Relaxed structures: NbSe2

The amount of Bi in NbSe2 was varied, by putting it in place of one Nb atom in cells of 27 and 12 atoms. In each cell the atoms and the lattice relaxed.

NbSe2 (P-3m1), relaxed in optB88-vdW (CP2K):
{"group": "P-3m1", "cell": {"a": 3.523, "c": 6.388}, "sites": [["Nb", "1a", 0, 0, 0], ["Se", "2d", "1/3", "2/3", 0.2622]]}

Bi substituting for Nb in NbSe2 (P-3m1), 11.1% Bi, relaxed in r2SCAN+D3(BJ) (VASP):
{"group": "R3m", "cell": {"a": 10.763, "c": 18.36}, "sites": [["Bi", "3a", 0, 0, 0.9913], ["Nb", "3a", 0, 0, 0.3416], ["Nb", "3a", 0, 0, 0.6669], ["Nb", "18c", 0.031, 0.358, 0.3324], ["Se", "9b", 0.0816, 0.5408, 0.584], ["Se", "9b", 0.1084, 0.2168, 0.5725], ["Se", "9b", 0.1096, 0.2192, 0.2468], ["Se", "9b", 0.2116, 0.4232, 0.7519], ["Se", "9b", 0.2139, 0.107, 0.762], ["Se", "9b", 0.2192, 0.4384, 0.0817]]}

Bi substituting for Nb in NbSe2 (P-3m1), 11.1% Bi, relaxed in PBE+D3(BJ) (VASP):
{"group": "R3m", "cell": {"a": 10.637, "c": 17.859}, "sites": [["Bi", "3a", 0, 0, 0.9911], ["Nb", "3a", 0, 0, 0.3373], ["Nb", "3a", 0, 0, 0.6676], ["Nb", "18c", 0.0321, 0.3581, 0.3331], ["Se", "9b", 0.079, 0.5395, 0.5808], ["Se", "9b", 0.108, 0.2161, 0.5689], ["Se", "9b", 0.1104, 0.2207, 0.2415], ["Se", "9b", 0.2115, 0.423, 0.7564], ["Se", "9b", 0.2129, 0.1065, 0.7669], ["Se", "9b", 0.2192, 0.4384, 0.0842]]}

Bi substituting for Nb in NbSe2 (P-3m1), 11.1% Bi, relaxed in optB88-vdW (CP2K):
{"group": "R3m", "cell": {"a": 10.914, "c": 18.73}, "sites": [["Bi", "3a", 0, 0, 0.9898], ["Nb", "3a", 0, 0, 0.3433], ["Nb", "3a", 0, 0, 0.6672], ["Nb", "18c", 0.0322, 0.3591, 0.3323], ["Se", "9b", 0.0794, 0.5397, 0.584], ["Se", "9b", 0.1082, 0.2164, 0.5727], ["Se", "9b", 0.1093, 0.2187, 0.2477], ["Se", "9b", 0.2113, 0.4226, 0.7514], ["Se", "9b", 0.2136, 0.1068, 0.7617], ["Se", "9b", 0.2188, 0.4375, 0.0815]]}

Bi substituting for Nb in NbSe2 (P-3m1), 25% Bi, relaxed in r2SCAN+D3(BJ) (VASP):
{"group": "P-3m1", "cell": {"a": 7.419, "c": 6.068}, "sites": [["Bi", "1a", 0, 0, 0], ["Nb", "3e", 0, 0.5, 0], ["Se", "2d", "1/3", "2/3", 0.2548], ["Se", "6i", 0.1795, 0.3589, 0.7367]]}

Bi substituting for Nb in NbSe2 (P-3m1), 25% Bi, relaxed in PBE+D3(BJ) (VASP):
{"group": "P-3m1", "cell": {"a": 7.343, "c": 5.904}, "sites": [["Bi", "1a", 0, 0, 0], ["Nb", "3e", 0, 0.5, 0], ["Se", "2d", "1/3", "2/3", 0.2671], ["Se", "6i", 0.1801, 0.3602, 0.7244]]}

Bi substituting for Nb in NbSe2 (P-3m1), 25% Bi, relaxed in optB88-vdW (CP2K):
{"group": "P-3m1", "cell": {"a": 7.524, "c": 6.166}, "sites": [["Bi", "1a", 0, 0, 0], ["Nb", "3e", 0, 0.5, 0], ["Se", "2d", "1/3", "2/3", 0.2548], ["Se", "6i", 0.1801, 0.3602, 0.7363]]}
